Relaxed structures: Ta12S12AsSe11

A second As atom was put on Se sites at different distances from the first, in As-doped TaSSe. All runs used one cell of 36 atoms, in which the atoms and the lattice relaxed.

Ta12S12AsSe11 (P31m), relaxed in PBE+D3(BJ):
{"group": "P31m", "cell": {"a": 5.826, "c": 23.935}, "sites": [["As", "1a", 0, 0, 0.6922], ["S", "1a", 0, 0, 0.0619], ["S", "1a", 0, 0, 0.1907], ["S", "1a", 0, 0, 0.5568], ["S", "2b", "1/3", "2/3", 0.0618], ["S", "2b", "1/3", "2/3", 0.1906], ["S", "2b", "1/3", "2/3", 0.556], ["S", "3c", 0, 0.3331, 0.3023], ["Se", "2b", "1/3", "2/3", 0.6915], ["Se", "3c", 0, 0.3331, 0.4377], ["Se", "3c", 0, 0.6682, 0.9443], ["Se", "3c", 0, 0.6707, 0.8021], ["Ta", "3c", 0, 0.3342, 0.6202], ["Ta", "3c", 0, 0.3367, 0.8729], ["Ta", "3c", 0, 0.6665, 0.3654], ["Ta", "3c", 0, 0.6667, 0.1266]]}

Ta6S6AsSe5 (Cm), close pair, relaxed in PBE+D3(BJ):
{"group": "Cm", "cell": {"a": 5.83, "b": 10.082, "c": 23.719, "beta": 90.75}, "sites": [["As", "2a", 0.1236, 0.5, 0.796], ["As", "2a", 0.3764, 0, 0.698], ["S", "2a", 0.004, 0, 0.3025], ["S", "2a", 0.3234, 0, 0.06], ["S", "2a", 0.3297, 0, 0.1899], ["S", "2a", 0.3494, 0, 0.5605], ["S", "4b", 0.0039, 0.3334, 0.3025], ["S", "4b", 0.3227, 0.3334, 0.0599], ["S", "4b", 0.3298, 0.3332, 0.1899], ["S", "4b", 0.3499, 0.3358, 0.5584], ["Se", "2a", 0.0117, 0, 0.4391], ["Se", "2a", 0.1486, 0.5, 0.9415], ["Se", "4b", 0.0109, 0.3335, 0.4392], ["Se", "4b", 0.1461, 0.1654, 0.7998], ["Se", "4b", 0.1493, 0.1641, 0.9427], ["Se", "4b", 0.3546, 0.3339, 0.6945], ["Ta", "2a", 0.0208, 0, 0.6239], ["Ta", "2a", 0.1599, 0.5, 0.1254], ["Ta", "2a", 0.1741, 0.5, 0.3663], ["Ta", "2a", 0.4723, 0.5, 0.8693], ["Ta", "4b", 0.0198, 0.331, 0.6226], ["Ta", "4b", 0.1595, 0.1667, 0.1253], ["Ta", "4b", 0.174, 0.1668, 0.3662], ["Ta", "4b", 0.4826, 0.1705, 0.8708]]}

Ta6S6AsSe5 (Cm), far pair, relaxed in PBE+D3(BJ):
{"group": "Cm", "cell": {"a": 5.829, "b": 10.097, "c": 23.741, "beta": 90.01}, "sites": [["As", "2a", 0.1706, 0.5, 0.6935], ["As", "2a", 0.4946, 0.5, 0.946], ["S", "2a", 0.1668, 0.5, 0.1887], ["S", "2a", 0.1691, 0.5, 0.5575], ["S", "2a", 0.1692, 0.5, 0.0592], ["S", "2a", 0.3339, 0, 0.3012], ["S", "4b", 0.1662, 0.1659, 0.0592], ["S", "4b", 0.1676, 0.1671, 0.1888], ["S", "4b", 0.1679, 0.1661, 0.5563], ["S", "4b", 0.3336, 0.3335, 0.3012], ["Se", "2a", 0.3343, 0, 0.4376], ["Se", "2a", 0.4926, 0.5, 0.8035], ["Se", "4b", 0.168, 0.1662, 0.6928], ["Se", "4b", 0.3335, 0.3335, 0.4376], ["Se", "4b", 0.4976, 0.1658, 0.9467], ["Se", "4b", 0.4994, 0.1646, 0.8028], ["Ta", "2a", 0.0007, 0, 0.3649], ["Ta", "2a", 0.001, 0, 0.1251], ["Ta", "2a", 0.3307, 0, 0.8749], ["Ta", "2a", 0.335, 0, 0.6212], ["Ta", "4b", 0.0002, 0.3332, 0.3649], ["Ta", "4b", 0.0005, 0.3334, 0.1242], ["Ta", "4b", 0.3312, 0.3315, 0.8755], ["Ta", "4b", 0.3351, 0.3318, 0.6211]]}
